Relaxed structures: HfZr2NbN4

In HfZr2NbN4, one N atom in 16 (next to 2 Hf, 1 Nb and 3 Zr) was replaced by C, O or Cl. All runs used one cell of 32 atoms, in which the atoms and the lattice relaxed.

HfZr2NbN4 (P2/m), relaxed in r2SCAN:
{"group": "P2/m", "cell": {"a": 5.536, "b": 3.205, "c": 5.547, "beta": 109.44}, "sites": [["Hf", "1a", 0, 0, 0], ["N", "2m", 0.2464, 0, 0.7534], ["N", "2n", 0.2438, 0.5, 0.2421], ["Nb", "1f", 0, 0.5, 0.5], ["Zr", "1e", 0.5, 0.5, 0], ["Zr", "1g", 0.5, 0, 0.5]]}

HfZr2NbN4 (P2/m), relaxed in PBEsol:
{"group": "P2/m", "cell": {"a": 5.5, "b": 3.181, "c": 5.506, "beta": 109.41}, "sites": [["Hf", "1a", 0, 0, 0], ["N", "2m", 0.2446, 0, 0.7501], ["N", "2n", 0.2439, 0.5, 0.2452], ["Nb", "1f", 0, 0.5, 0.5], ["Zr", "1e", 0.5, 0.5, 0], ["Zr", "1g", 0.5, 0, 0.5]]}

HfZr2NbN4 (P2/m), relaxed in HSE06:
{"group": "P2/m", "cell": {"a": 5.512, "b": 3.192, "c": 5.519, "beta": 109.45}, "sites": [["Hf", "1a", 0, 0, 0], ["N", "2m", 0.2481, 0, 0.7537], ["N", "2n", 0.2459, 0.5, 0.2425], ["Nb", "1f", 0, 0.5, 0.5], ["Zr", "1e", 0.5, 0.5, 0], ["Zr", "1g", 0.5, 0, 0.5]]}

HfZr2NbN4 (P2/m), relaxed in HSE12s:
{"group": "P2/m", "cell": {"a": 5.503, "b": 3.186, "c": 5.507, "beta": 109.46}, "sites": [["Hf", "1a", 0, 0, 0], ["N", "2m", 0.2483, 0, 0.7538], ["N", "2n", 0.2461, 0.5, 0.2425], ["Nb", "1f", 0, 0.5, 0.5], ["Zr", "1e", 0.5, 0.5, 0], ["Zr", "1g", 0.5, 0, 0.5]]}

C substituting for N (next to 2 Hf, 1 Nb and 3 Zr) in HfZr2NbN4 (P2/m), 1 in 16, relaxed in r2SCAN:
32
Lattice="0 -6.4181 0 3.6852 -3.2091 5.2473 -7.4022 0 5.2375" pbc="T T T"
Hf 0.006 -6.411 0.011
Hf 0.006 -3.216 0.011
C 0.9 -4.814 1.296
Zr 1.833 -6.414 2.618
Nb -0.866 -4.814 2.585
Zr 1.833 -3.213 2.618
Nb -0.931 -1.605 2.634
N 2.789 -8.023 3.97
N -0.033 -6.425 3.952
N -2.754 -4.814 3.963
N 2.781 -4.814 3.964
N -0.033 -3.202 3.952
N -2.768 -1.605 3.972
Hf -1.863 -6.415 5.244
Zr 0.895 -4.814 5.231
Hf -1.863 -3.212 5.244
Zr -4.625 -1.605 5.242
Zr 0.912 -8.023 5.267
Zr -4.679 -4.814 5.262
N -0.954 -8.023 6.497
N -3.681 -6.427 6.538
N 1.851 -6.409 6.543
N -0.95 -4.814 6.507
N -3.681 -3.2 6.538
N 1.851 -3.218 6.543
N -6.5 -1.605 6.514
Nb -2.771 -4.814 7.837
Nb -2.737 -8.023 7.866
Zr -0.037 -6.42 7.865
Zr -0.037 -3.207 7.865
N -1.894 -6.399 9.193
N -1.894 -3.229 9.193

C substituting for N (next to 2 Hf, 1 Nb and 3 Zr) in HfZr2NbN4 (P2/m), 1 in 16, relaxed in PBEsol:
32
Lattice="0 -6.3694 0 3.667 -3.1847 5.209 -7.3521 0 5.1898" pbc="T T T"
Hf 0.003 -6.366 0.007
Hf 0.003 -3.188 0.007
C 0.89 -4.777 1.298
N -1.812 -3.177 1.298
N 0.891 -1.592 1.28
N -1.812 -0.007 1.298
Zr 1.83 -6.371 2.602
Nb -0.881 -4.777 2.568
Zr 1.83 -3.183 2.602
Nb -0.931 -1.592 2.611
N -0.034 -6.374 3.903
N -2.732 -4.777 3.92
N -0.034 -3.18 3.903
N -2.741 -1.592 3.925
Zr 0.913 -7.962 5.221
Hf -1.845 -6.367 5.201
Zr -4.632 -4.777 5.21
Zr 0.9 -4.777 5.197
Hf -1.845 -3.187 5.201
Zr -4.589 -1.592 5.194
N -0.95 -7.962 6.469
N -3.651 -6.375 6.498
N -0.947 -4.777 6.475
N -3.651 -3.18 6.498
Nb -2.74 -7.962 7.801
Zr -0.015 -6.371 7.803
Nb -2.759 -4.777 7.78
Zr -0.015 -3.184 7.803
N -4.572 -7.962 9.124
N -1.877 -6.356 9.099
N -4.58 -4.777 9.111
N -1.877 -3.198 9.099

C substituting for N (next to 2 Hf, 1 Nb and 3 Zr) in HfZr2NbN4 (P2/m), 1 in 16, relaxed in HSE06:
32
Lattice="0 -6.3937 0 3.6669 -3.1969 5.2203 -7.3702 0 5.2138" pbc="T T T"
Hf 0.006 -6.389 0.01
Hf 0.006 -3.202 0.01
C 0.899 -4.795 1.295
Zr 1.822 -6.392 2.605
Nb -0.86 -4.795 2.581
Zr 1.822 -3.199 2.605
Nb -0.919 -1.598 2.622
N 2.767 -7.992 3.948
N -0.023 -6.408 3.935
N -2.751 -4.795 3.939
N 2.756 -4.795 3.942
N -5.547 -3.175 3.93
N -0.023 -3.182 3.935
N -5.547 -0.022 3.93
N -2.769 -1.598 3.95
Zr 0.908 -7.992 5.248
Hf -1.856 -6.391 5.218
Zr -4.665 -4.795 5.233
Zr 0.88 -4.795 5.193
Hf -1.856 -3.2 5.218
Zr -4.604 -1.598 5.222
N -0.943 -7.992 6.468
N -3.674 -6.398 6.505
N 1.833 -6.379 6.509
N -0.937 -4.795 6.474
N -3.674 -3.192 6.505
N 1.833 -3.211 6.509
N -6.46 -1.598 6.485
Nb -2.724 -7.992 7.825
Zr -0.045 -6.396 7.827
Nb -2.753 -4.795 7.801
Zr -0.045 -3.195 7.827

C substituting for N (next to 2 Hf, 1 Nb and 3 Zr) in HfZr2NbN4 (P2/m), 1 in 16, relaxed in HSE12s:
32
Lattice="0 -6.3828 0 3.66 -3.1914 5.213 -7.3558 0 5.2062" pbc="T T T"
Hf 0.006 -6.379 0.009
Hf 0.006 -3.195 0.009
C 0.898 -4.787 1.293
Zr 1.823 -6.38 2.601
Nb -0.861 -4.787 2.575
Zr 1.823 -3.194 2.601
Nb -0.933 -1.596 2.615
N 2.759 -7.978 3.942
N -0.023 -6.4 3.928
N -2.745 -4.787 3.931
N 2.749 -4.787 3.937
N -5.533 -3.17 3.923
N -0.023 -3.174 3.928
N -2.766 -1.596 3.949
N -5.533 -0.022 3.923
Zr 0.914 -7.978 5.243
Hf -1.852 -6.381 5.212
Zr -4.652 -4.787 5.226
Zr 0.88 -4.787 5.186
Hf -1.852 -3.193 5.212
Zr -4.592 -1.596 5.214
N -0.938 -7.978 6.462
N -3.668 -6.387 6.495
N 1.828 -6.368 6.5
N -0.934 -4.787 6.466
N -3.668 -3.188 6.495
N 1.828 -3.206 6.5
N -6.447 -1.596 6.479
Nb -2.729 -7.978 7.813
Zr -0.039 -6.381 7.816
Nb -2.753 -4.787 7.79
Zr -0.039 -3.193 7.816

O substituting for N (next to 2 Hf, 1 Nb and 3 Zr) in HfZr2NbN4 (P2/m), 1 in 16, relaxed in r2SCAN:
32
Lattice="0 -6.4138 0 3.6762 -3.2069 5.2379 -7.4022 0 5.2409" pbc="T T T"
N -1.803 -6.4 1.283
O 0.884 -4.81 1.273
N -1.803 -3.221 1.283
Zr -3.675 -6.414 2.617
Zr -3.675 -3.207 2.617
Nb -0.923 -1.603 2.615
Nb -1.077 -4.81 2.693
N -5.566 -6.383 3.944
N -0.034 -6.388 3.931
N -5.566 -3.238 3.944
N -0.034 -3.232 3.931
N 2.791 -8.017 4.018
N -2.785 -4.81 3.999
N 2.745 -4.81 3.951
N -2.769 -1.603 3.979
Zr 0.912 -8.017 5.221
Hf -1.852 -6.422 5.238
Zr -4.558 -4.81 5.2
Zr 0.914 -4.81 5.248
Hf -1.852 -3.198 5.238
Zr -4.641 -1.603 5.244
N -0.974 -8.017 6.526
N -3.682 -6.396 6.522
N -0.967 -4.81 6.516
N -3.682 -3.225 6.522
N -6.5 -1.603 6.495
Nb -2.878 -8.017 7.844
Zr -5.521 -6.48 7.89
Nb -2.8 -4.81 7.902
Zr -5.521 -3.141 7.89
Hf -3.741 -6.363 10.426
Hf -3.741 -3.258 10.426

O substituting for N (next to 2 Hf, 1 Nb and 3 Zr) in HfZr2NbN4 (P2/m), 1 in 16, relaxed in PBEsol:
32
Lattice="0 -6.3643 0 3.6591 -3.1822 5.1979 -7.3482 0 5.187" pbc="T T T"
N -1.797 -6.353 1.295
O 0.879 -4.773 1.268
N -1.797 -3.194 1.295
Zr -3.669 -3.179 2.592
Nb -0.901 -1.591 2.58
Zr -3.669 -0.004 2.592
Nb -1.031 -4.773 2.671
N -0.035 -6.354 3.889
N -2.748 -4.773 3.93
N 2.751 -4.773 3.91
N -0.035 -3.192 3.889
N -2.731 -1.591 3.917
Zr -4.525 -4.773 5.15
Zr 0.911 -7.955 5.19
Hf -1.838 -6.372 5.195
Zr 0.907 -4.773 5.195
Hf -1.838 -3.174 5.195
Zr -4.606 -1.591 5.195
N -0.958 -7.955 6.476
N -3.651 -6.354 6.484
N -0.957 -4.773 6.471
N -3.651 -3.193 6.484
N -6.451 -1.591 6.452
Nb -2.8 -7.955 7.777
Zr -5.491 -6.413 7.813
Nb -2.768 -4.773 7.81
Zr -5.491 -3.133 7.813
N -1.876 -9.528 9.091
N -4.566 -7.955 9.135
N -1.876 -6.383 9.091
Hf -3.706 -6.317 10.345
Hf -3.706 -3.229 10.345

O substituting for N (next to 2 Hf, 1 Nb and 3 Zr) in HfZr2NbN4 (P2/m), 1 in 16, relaxed in HSE06:
32
Lattice="0 -6.3835 0 3.6589 -3.1917 5.2108 -7.3747 0 5.2189" pbc="T T T"
O 0.885 -4.788 1.27
Zr -3.653 -6.378 2.607
Zr -3.653 -3.197 2.607
Nb -0.922 -1.596 2.608
Nb -1.084 -4.788 2.681
N -5.534 -6.352 3.929
N -0.024 -6.354 3.913
N 2.72 -4.788 3.935
N -5.534 -3.223 3.929
N -0.024 -3.221 3.913
N 2.762 -7.979 3.996
N -2.791 -4.788 3.986
N -2.776 -1.596 3.961
Zr 0.906 -7.979 5.192
Hf -1.846 -6.39 5.209
Zr -4.538 -4.788 5.181
Zr 0.909 -4.788 5.22
Hf -1.846 -3.185 5.209
Zr -4.629 -1.596 5.212
N 1.854 -9.561 6.484
N -0.962 -7.979 6.495
N -3.678 -6.377 6.487
N 1.854 -6.397 6.484
N -0.954 -4.788 6.49
N -3.678 -3.199 6.487
N -6.462 -1.596 6.467
Nb -2.873 -7.979 7.821
Zr -5.497 -6.446 7.855
Nb -2.805 -4.788 7.863
Zr -5.497 -3.129 7.855
Hf -3.73 -6.336 10.375
Hf -3.73 -3.239 10.375

O substituting for N (next to 2 Hf, 1 Nb and 3 Zr) in HfZr2NbN4 (P2/m), 1 in 16, relaxed in HSE12s:
32
Lattice="0 -6.3721 0 3.6527 -3.186 5.2007 -7.3602 0 5.2073" pbc="T T T"
O 0.886 -4.779 1.266
Zr -3.65 -6.368 2.601
Zr -3.65 -3.191 2.601
Nb -0.916 -1.593 2.6
Nb -1.075 -4.779 2.674
N -5.523 -6.341 3.922
N -0.022 -6.345 3.906
N 2.717 -4.779 3.927
N -5.523 -3.217 3.922
N -0.022 -3.213 3.906
N 2.757 -7.965 3.985
N -2.787 -4.779 3.976
N -2.77 -1.593 3.951
Zr 0.903 -7.965 5.184
Hf -1.842 -6.378 5.199
Zr -4.531 -4.779 5.172
Zr 0.906 -4.779 5.21
Hf -1.842 -3.18 5.199
Zr -4.62 -1.593 5.201
N 1.849 -9.545 6.472
N -0.957 -7.965 6.481
N -3.672 -6.365 6.474
N 1.849 -6.385 6.472
N -0.95 -4.779 6.475
N -3.672 -3.194 6.474
N -6.448 -1.593 6.454
Nb -2.86 -7.965 7.803
Zr -5.489 -6.434 7.837
Nb -2.793 -4.779 7.845
Zr -5.489 -3.124 7.837
Hf -3.721 -6.325 10.356
Hf -3.721 -3.233 10.356

Cl substituting for N (next to 2 Hf, 1 Nb and 3 Zr) in HfZr2NbN4 (P2/m), 1 in 16, relaxed in r2SCAN:
32
Lattice="0 -6.4877 0 3.6997 -3.2439 5.2804 -7.4948 0 5.3152" pbc="T T T"
Cl 0.824 -4.866 1.378
Zr -3.676 -6.495 2.655
Zr -3.676 -3.236 2.655
Nb -1.067 -1.622 2.673
Nb -1.226 -4.866 2.77
N 2.653 -4.866 3.893
N -0.056 -6.5 3.985
N -5.606 -6.433 3.98
N -5.606 -3.298 3.98
N -0.056 -3.232 3.985
N 2.85 -8.11 4.145
N -2.844 -4.866 4.091
N -2.827 -1.622 4.068
Zr -4.542 -4.866 5.209
Zr 0.945 -8.11 5.339
Hf -1.877 -6.511 5.306
Zr 0.886 -4.866 5.259
Hf -1.877 -3.221 5.306
Zr -4.686 -1.622 5.251
N -1.003 -8.11 6.596
N -3.727 -6.476 6.59
N 1.893 -6.468 6.554
N -0.988 -4.866 6.585
N -3.727 -3.256 6.59
N 1.893 -3.264 6.554
N -6.574 -1.622 6.569
Nb -2.976 -8.11 7.934
Zr -5.514 -6.668 8.026
Zr -5.514 -3.063 8.026
Nb -2.872 -4.866 8.055
Hf -3.82 -6.321 10.417
Hf -3.82 -3.41 10.417

Cl substituting for N (next to 2 Hf, 1 Nb and 3 Zr) in HfZr2NbN4 (P2/m), 1 in 16, relaxed in PBEsol:
32
Lattice="0 -6.4363 0 3.6869 -3.2181 5.2411 -7.4181 0 5.2401" pbc="T T T"
N -1.808 -6.443 1.298
N -1.808 -3.211 1.298
Cl 0.833 -4.827 1.361
Zr -3.692 -3.208 2.611
Nb -0.949 -1.609 2.614
Zr -3.692 -0.011 2.611
Nb -1.165 -4.827 2.769
N -0.039 -6.444 3.923
N 2.698 -4.827 3.856
N -0.039 -3.211 3.923
N -2.805 -4.827 3.996
N -2.764 -1.609 3.965
N 2.855 -8.045 4.07
Hf -1.849 -6.456 5.246
Zr -4.491 -4.827 5.153
Zr 0.881 -4.827 5.213
Hf -1.849 -3.199 5.246
Zr -4.641 -1.609 5.221
Zr 0.937 -8.045 5.276
N -0.977 -8.045 6.537
N -3.677 -6.433 6.536
N -0.971 -4.827 6.532
N -3.677 -3.222 6.536
N -6.507 -1.609 6.505
Nb -2.855 -8.045 7.851
Zr -5.473 -6.601 7.94
Nb -2.799 -4.827 7.897
Zr -5.473 -3.054 7.94
N -1.886 -9.626 9.164
N -1.886 -6.465 9.164
Hf -3.776 -6.282 10.342
Hf -3.776 -3.372 10.342

Cl substituting for N (next to 2 Hf, 1 Nb and 3 Zr) in HfZr2NbN4 (P2/m), 1 in 16, relaxed in HSE06:
32
Lattice="0 -6.4669 0 3.6802 -3.2334 5.2466 -7.4666 0 5.2891" pbc="T T T"
Cl 0.816 -4.85 1.386
Zr -3.657 -6.468 2.644
Zr -3.657 -3.232 2.644
Nb -1.061 -1.617 2.673
Nb -1.223 -4.85 2.753
N 2.637 -4.85 3.868
N -0.047 -6.484 3.962
N -5.58 -6.41 3.96
N -5.58 -3.291 3.96
N -0.047 -3.216 3.962
N -2.832 -1.617 4.041
N 2.824 -8.084 4.117
N -2.85 -4.85 4.07
Zr -4.531 -4.85 5.185
Zr 0.872 -4.85 5.208
Zr -4.674 -1.617 5.208
Zr 0.947 -8.084 5.313
Hf -1.874 -6.488 5.269
Hf -1.874 -3.213 5.269
N 1.865 -6.432 6.516
N -0.973 -4.85 6.547
N 1.865 -3.268 6.516
N -6.537 -1.617 6.532
N -0.989 -8.084 6.555
N -3.723 -6.463 6.555
N -3.723 -3.237 6.555
Nb -2.971 -8.084 7.898
Zr -5.495 -6.65 7.979
Nb -2.865 -4.85 8.016
Zr -5.495 -3.05 7.979
Hf -3.808 -6.308 10.36
Hf -3.808 -3.392 10.36

Cl substituting for N (next to 2 Hf, 1 Nb and 3 Zr) in HfZr2NbN4 (P2/m), 1 in 16, relaxed in HSE12s:
32
Lattice="0 -6.4558 0 3.6742 -3.2279 5.2375 -7.4503 0 5.2771" pbc="T T T"
Cl 0.817 -4.842 1.383
Zr -3.652 -6.457 2.637
Zr -3.652 -3.227 2.637
Nb -1.219 -4.842 2.744
Nb -1.048 -1.614 2.664
N 2.635 -4.842 3.866
N -0.043 -6.473 3.956
N -5.567 -6.4 3.952
N -5.567 -3.284 3.952
N -0.043 -3.211 3.956
N -2.828 -1.614 4.03
N 2.818 -8.07 4.107
N -2.845 -4.842 4.061
Zr -4.522 -4.842 5.175
Zr 0.868 -4.842 5.202
Zr -4.665 -1.614 5.204
Zr 0.945 -8.07 5.304
Hf -1.868 -6.477 5.258
Hf -1.868 -3.207 5.258
N -0.983 -8.07 6.543
N -3.716 -6.452 6.541
N 1.858 -6.421 6.503
N -0.969 -4.842 6.535
N 1.858 -3.263 6.503
N -3.716 -3.232 6.541
N -6.521 -1.614 6.518
Nb -2.959 -8.07 7.88
Zr -5.484 -6.637 7.963
Nb -2.855 -4.842 7.995
Zr -5.484 -3.047 7.963
Hf -3.798 -6.298 10.341
Hf -3.798 -3.386 10.341
